Cubic Ce2FeAlO6 from first principles

This crystal was built from La2TiAlO6 (Fm-3m; itself made from LaAlO3 by substitution) by replacing Ti by Fe, then replacing La by Nd, then replacing Nd by Ce.

Method
The geometry is from PBEsol (VASP, 520 eV cutoff) under symmetry constraints. Single-point runs followed with revPBE+U (our DFT code; an effective U of 6 eV on Nd f and 5 eV on Ce f and 4 eV on Fe d (orthogonalised atomic orbitals)).

Computing times, on virtual CPUs of a shared Intel Xeon (Granite Rapids) server
Method | k-points | One run
PBEsol (VASP) | 8×8×8 | not given
revPBE+U (our DFT code) | 8×8×8 | 61 s on 1 CPU
r2SCAN (our DFT code) | 8×8×8 | 4.4 min on 1 CPU
One run is the wall time to compute the 10-atom cell from scratch, at fixed geometry with those k-points, plus any analysis of its bands, orbitals and charges, which differs between methods.

A machine-learned potential finds that this structure, once disturbed, distorts and gains at least 147 meV per atom. PBEsol often misses the gap of magnetic compounds like this one. PBEsol: Without U the 4f levels lie too near the Fermi level. revPBE+U: An open 4f shell can settle in one of several states, which need not be the lowest. The density of states is a broadened average over interpolated bands, and can be 20% or more from the value at the Fermi level itself. The spins were started parallel, and another order may lie lower.

Structure
The crystal is cubic (Fm-3m). Its primitive cell in POSCAR format:
Ce2FeAlO6
1.0
0 3.7282 3.7282
3.7282 0 3.7282
3.7282 3.7282 0
O Al Fe Ce
6 1 1 2
Direct
0.2523 0.7477 0.2523
0.2523 0.2523 0.7477
0.7477 0.2523 0.2523
0.7477 0.2523 0.7477
0.7477 0.7477 0.2523
0.2523 0.7477 0.7477
0.5 0.5 0.5
0 0 0
0.25 0.25 0.25
0.75 0.75 0.75

Properties
Property | Method and value
Formation energy (eV/atom) | PBEsol gives −2.828
Spin moment per atom (μB) | PBEsol gives 0.10, revPBE+U gives 0.69
Volume per atom (Å³) | PBEsol gives 10.36
Density of states at E_F (states/eV per atom) | PBEsol gives 1.15, revPBE+U gives 1.31

It has no band gap in PBEsol, and the states at the Fermi level are mainly Ce f. The machine-learned potential CHGNet 0.3.0 disagrees on the volume per atom, giving 11.50 Å³. r2SCAN in our DFT code disagrees on the density of states at E_F, giving 0.74 states/eV per atom. PBEsol in our DFT code has no result, as it didn't converge within the allowed steps.

Stability
At 0 K, the machine-learned potential CHGNet 0.3.0 finds it unstable, with imaginary vibration at the zone centre (down to 282i cm⁻¹).